Relaxed structures: FeRhNi2

In FeRhNi2, every Ni atom was replaced by Co, Cu or Pd. Each began in the structure of FeRhNi2, and the atoms and the lattice relaxed within its symmetry.

FeRhCo2 (P4/mmm), spin-polarized, relaxed in PBEsol (VASP):
{"group": "P4/mmm", "cell": {"a": 3.576, "c": 3.588}, "sites": [["Co", "2e", 0, 0.5, 0.5], ["Fe", "1a", 0, 0, 0], ["Rh", "1c", 0.5, 0.5, 0]]}

FeRhCu2 (P4/mmm), spin-polarized, relaxed in PBEsol (VASP):
{"group": "P4/mmm", "cell": {"a": 3.563, "c": 3.819}, "sites": [["Cu", "2e", 0, 0.5, 0.5], ["Fe", "1a", 0, 0, 0], ["Rh", "1c", 0.5, 0.5, 0]]}

FeRhPd2 (P4/mmm), spin-polarized, relaxed in PBEsol (VASP):
{"group": "P4/mmm", "cell": {"a": 3.774, "c": 3.85}, "sites": [["Fe", "1a", 0, 0, 0], ["Pd", "2e", 0, 0.5, 0.5], ["Rh", "1c", 0.5, 0.5, 0]]}

FeRhPd2 (P4/mmm), held on the lattice of FeRhNi2, spin-polarized, relaxed in r2SCAN (VASP):
{"group": "P4/mmm", "cell": {"a": 3.595, "c": 3.681}, "sites": [["Fe", "1a", 0, 0, 0], ["Pd", "2e", 0, 0.5, 0.5], ["Rh", "1c", 0.5, 0.5, 0]]}

FeRhPd2 (P4/mmm), held on the lattice of FeRhNi2, spin-polarized, relaxed in PBEsol (VASP):
{"group": "P4/mmm", "cell": {"a": 3.564, "c": 3.638}, "sites": [["Fe", "1a", 0, 0, 0], ["Pd", "2e", 0, 0.5, 0.5], ["Rh", "1c", 0.5, 0.5, 0]]}
